Relaxed structures: MnNi3

Films of MnNi3 with (0001) faces were cut to different thicknesses. Each has the bulk's composition, and bare surfaces. The in-plane lattice was held at the bulk's, and all atoms relaxed.

The (0001) surface of MnNi3 (P63/mmc), 4.0 Å film, spin-polarized, relaxed in r2SCAN:
8
Lattice="5.0458 0 0 -2.5229 4.3698 0 0 0 15.0217" pbc="T T F"
Mn 2.523 1.457 6.35
Ni 0 1.48 6.575
Ni -1.241 3.63 6.575
Ni 1.241 3.63 6.575
Ni 1.282 0.74 8.447
Ni 3.764 0.74 8.447
Ni 2.523 2.89 8.447
Mn 0 2.913 8.672

The (0001) surface of MnNi3 (P63/mmc), 4.0 Å film, spin-polarized, relaxed in PBEsol:
8
Lattice="4.9536 0 0 -2.4768 4.2899 0 0 0 15.0217" pbc="T T F"
Mn 2.477 1.43 6.4
Ni 0 1.449 6.558
Ni -1.222 3.565 6.558
Ni 1.222 3.565 6.558
Ni 1.255 0.724 8.464
Ni 3.699 0.724 8.464
Ni 2.477 2.841 8.464
Mn 0 2.86 8.622

The (0001) surface of MnNi3 (P63/mmc), 4.0 Å film, spin-polarized, relaxed in r2SCAN+rVV10:
8
Lattice="5.0252 0 0 -2.5126 4.352 0 0 0 15.0217" pbc="T T F"
Mn 2.513 1.451 6.344
Ni 0 1.475 6.576
Ni -1.235 3.614 6.576
Ni 1.235 3.614 6.576
Ni 1.278 0.738 8.446
Ni 3.747 0.738 8.446
Ni 2.513 2.877 8.446
Mn 0 2.901 8.678

The (0001) surface of MnNi3 (P63/mmc), 6.1 Å film, spin-polarized, relaxed in r2SCAN:
12
Lattice="5.0458 0 0 -2.5229 4.3698 0 0 0 17.0435" pbc="T T F"
Ni 0 1.436 6.525
Mn 2.523 1.457 6.459
Ni -1.279 3.652 6.525
Ni 1.279 3.652 6.525
Ni 1.235 0.713 8.522
Ni 3.811 0.713 8.522
Mn 0 2.913 8.522
Ni 2.523 2.943 8.522
Ni 0 1.436 10.518
Ni -1.279 3.652 10.518
Ni 1.279 3.652 10.518
Mn 2.523 1.457 10.584

The (0001) surface of MnNi3 (P63/mmc), 6.1 Å film, spin-polarized, relaxed in PBEsol:
12
Lattice="4.9536 0 0 -2.4768 4.2899 0 0 0 17.0435" pbc="T T F"
Ni 0 1.435 6.529
Mn 2.477 1.43 6.49
Ni -1.234 3.573 6.529
Ni 1.234 3.573 6.529
Ni 1.221 0.705 8.522
Ni 3.733 0.705 8.522
Mn 0 2.86 8.522
Ni 2.477 2.88 8.522
Ni 0 1.435 10.514
Ni -1.234 3.573 10.514
Ni 1.234 3.573 10.514
Mn 2.477 1.43 10.554

The (0001) surface of MnNi3 (P63/mmc), 6.1 Å film, spin-polarized, relaxed in r2SCAN+rVV10:
12
Lattice="5.0252 0 0 -2.5126 4.352 0 0 0 17.0435" pbc="T T F"
Ni 0 1.431 6.528
Mn 2.513 1.451 6.459
Ni -1.273 3.636 6.528
Ni 1.273 3.636 6.528
Ni 1.232 0.711 8.522
Ni 3.793 0.711 8.522
Mn 0 2.901 8.522
Ni 2.513 2.93 8.522
Ni 0 1.431 10.515
Ni -1.273 3.636 10.515
Ni 1.273 3.636 10.515
Mn 2.513 1.451 10.585

The (0001) surface of MnNi3 (P63/mmc), 8.1 Å film, spin-polarized, relaxed in r2SCAN:
16
Lattice="5.0458 0 0 -2.5229 4.3698 0 0 0 19.0652" pbc="T T F"
Ni 0 1.44 6.513
Mn 2.523 1.457 6.453
Ni -1.276 3.65 6.513
Ni 1.276 3.65 6.513
Ni 1.233 0.712 8.508
Ni 3.813 0.712 8.508
Mn 0 2.913 8.532
Ni 2.523 2.946 8.508
Mn 2.523 1.457 10.533
Ni 0 1.424 10.557
Ni -1.29 3.658 10.557
Ni 1.29 3.658 10.557
Ni 1.247 0.72 12.552
Ni 3.799 0.72 12.552
Mn 0 2.913 12.612
Ni 2.523 2.93 12.552

The (0001) surface of MnNi3 (P63/mmc), 8.1 Å film, spin-polarized, relaxed in PBEsol:
16
Lattice="4.9536 0 0 -2.4768 4.2899 0 0 0 19.0652" pbc="T T F"
Ni 0 1.435 6.526
Mn 2.477 1.43 6.477
Ni -1.234 3.573 6.526
Ni 1.234 3.573 6.526
Ni 1.219 0.704 8.516
Ni 3.735 0.704 8.516
Mn 0 2.86 8.542
Ni 2.477 2.883 8.516
Ni 0 1.407 10.55
Mn 2.477 1.43 10.523
Ni -1.258 3.586 10.55
Ni 1.258 3.586 10.55
Ni 1.243 0.717 12.539
Ni 3.711 0.717 12.539
Ni 2.477 2.855 12.539
Mn 0 2.86 12.588

The (0001) surface of MnNi3 (P63/mmc), 8.1 Å film, spin-polarized, relaxed in r2SCAN+rVV10:
16
Lattice="5.0252 0 0 -2.5126 4.352 0 0 0 19.0652" pbc="T T F"
Ni 0 1.435 6.519
Mn 2.513 1.451 6.456
Ni -1.27 3.635 6.519
Ni 1.27 3.635 6.519
Ni 1.229 0.71 8.511
Ni 3.796 0.71 8.511
Mn 0 2.901 8.536
Ni 2.513 2.933 8.511
Mn 2.513 1.451 10.529
Ni 0 1.419 10.555
Ni -1.283 3.642 10.555
Ni 1.283 3.642 10.555
Ni 1.242 0.717 12.546
Ni 3.783 0.717 12.546
Ni 2.513 2.917 12.546
Mn 0 2.901 12.61
